Computed properties of Sn3S2BrCl (Cm)

Sn3S2BrCl was derived from Pb3S2Br2 (C2/m) by replacing 50% of the Br by Cl in an ordered pattern, then replacing Pb by Sn.

Our DFT code relaxed the cell in PBEsol, with our DFT code's soft PAW datasets, plane waves to 420 eV, Gaussian smearing of 0.02 eV. That geometry also served for the hybrid HSE06 (VASP) and the hybrid DD-RSH-CAM+SOC (our DFT code).

Computing times, on virtual CPUs of a shared AMD EPYC server
Method | k-points | One run
PBEsol (our DFT code) | 7×7×4 | 58 s on 1 CPU
r2SCAN-L (VASP) | 7×7×4 | not given
DD-RSH-CAM+SOC (our DFT code) | 4×4×2 | 6.9 min on 2 CPUs
HSE06 (VASP) | 4×4×2 | not given
One run is the wall time to compute the 7-atom cell from scratch, at fixed geometry with those k-points, plus any analysis of its bands, orbitals and charges, which differs between methods. One run of DD-RSH-CAM+SOC (our DFT code) leaves out the run for its permittivity.

The formation energy's elemental references include the Br2 molecule and the S8 molecule. DD-RSH-CAM is a range-separated dielectric-dependent hybrid on PBE, with full exact exchange at short range and a share 1/ε∞ at long range. Its range is here the published mean, and isn't fitted. By the cell's electronic permittivity in r2SCAN, 1/ε∞ is 12.0%.

The crystal is monoclinic (Cm). Its primitive cell in extended XYZ format, in Å:
7
Lattice="6.7155 -2.0416 -0.0267 6.7155 2.0416 -0.0267 -1.4529 0 7.6533" pbc="T T T"
S 4.747 0 0.58
S 7.155 0 7.021
Cl 1.256 0 2.564
Br 10.873 0 4.965
Sn 13.42 0 -0.004
Sn 2.048 0 5.921
Sn 9.866 0 1.701

Band gap (eV): PBEsol gives 0.62, HSE06 gives 1.15, DD-RSH-CAM+SOC gives 1.15
Formation energy (eV/atom): PBEsol gives −0.667
Volume per atom (Å³): PBEsol gives 29.96
Harmonic-mean electron mass (m_e): PBEsol gives 0.254

In PBEsol the gap is direct; the valence edge is mainly S p and Sn s; the conduction edge is mainly Sn p. Local-orbital LDA in the program CP2K disagrees on the volume per atom, giving 27.26 Å³. The machine-learned potential PET-OMat-S disagrees on the volume per atom, giving 32.47 Å³. r2SCAN in our DFT code has no result, as its relaxation didn't settle in 14 steps. The hybrid HSE06 in our DFT code has no result, as its relaxation didn't settle in 14 steps.

At 0 K, PBEsol finds almost no stiffness against one strain, though local-orbital LDA in the program CP2K finds no imaginary vibration at the zone centre.